Relaxed structures: RuAsN

Films of RuAsN with (100) faces were cut to different thicknesses. Each has the bulk's composition, and bare surfaces. Indices refer to the conventional cell of the ordered crystal (Pmn21). The in-plane lattice was held at the bulk's, and all atoms relaxed.

The (100) surface of RuAsN (Pmn21), 4.2 Å film, relaxed in PBEsol (VASP):
9
Lattice="5.5724 0 0 0 4.6883 0 0 0 15.8254" pbc="T T F"
As 4.645 1.8 6.178
N 3.53 3.266 6.593
Ru 2.025 2.073 6.679
Ru 3.763 0.166 7.913
N 1.838 0.547 7.913
As 0.648 3.761 7.913
Ru 2.025 2.073 9.147
N 3.53 3.266 9.233
As 4.645 1.8 9.647

The (100) surface of RuAsN (Pmn21), 5.7 Å film, relaxed in PBEsol (VASP):
12
Lattice="5.5724 0 0 0 4.6883 0 0 0 17.2381" pbc="T T F"
As 5.219 1.702 5.987
N 4.096 3.095 6.339
Ru 2.606 2.357 7.339
Ru 4.163 0.044 7.479
As 0.848 3.932 7.849
N 2.236 0.591 8.096
N 3.336 2.935 9.142
As 4.724 1.588 9.389
Ru 1.41 2.388 9.759
Ru 2.966 0.013 9.899
N 1.476 0.751 10.899
As 0.353 4.046 11.251

The (100) surface of RuAsN (Pmn21), 7.1 Å film, relaxed in PBEsol (VASP):
15
Lattice="5.5724 0 0 0 4.6883 0 0 0 18.6508" pbc="T T F"
As 4.797 1.717 6.37
N 3.505 3.064 6.62
Ru 1.781 2.229 6.677
As 0.723 4.013 7.809
N 2.024 0.77 7.931
Ru 3.92 4.587 7.903
As 4.766 1.711 9.325
Ru 1.569 2.213 9.325
N 3.536 3.167 9.325
N 2.024 0.77 10.72
Ru 3.92 4.587 10.748
As 0.723 4.013 10.842
Ru 1.781 2.229 11.974
N 3.505 3.064 12.031
As 4.797 1.717 12.281

The (100) surface of RuAsN (Pmn21), 8.5 Å film, relaxed in PBEsol (VASP):
18
Lattice="5.5724 0 0 0 4.6883 0 0 0 20.0635" pbc="T T F"
As 4.847 1.712 6.386
N 3.543 3.054 6.607
Ru 1.814 2.24 6.696
As 0.749 4.019 7.801
N 2.051 0.776 7.943
Ru 3.958 4.584 7.906
As 4.803 1.704 9.31
N 3.533 3.138 9.327
Ru 1.607 2.214 9.364
N 2.04 0.794 10.737
Ru 3.966 4.558 10.7
As 0.769 4.048 10.753
N 3.521 3.12 12.121
Ru 1.615 2.24 12.157
As 4.823 1.675 12.263
Ru 3.759 4.584 13.367
N 2.029 0.71 13.457
As 0.725 4.056 13.677
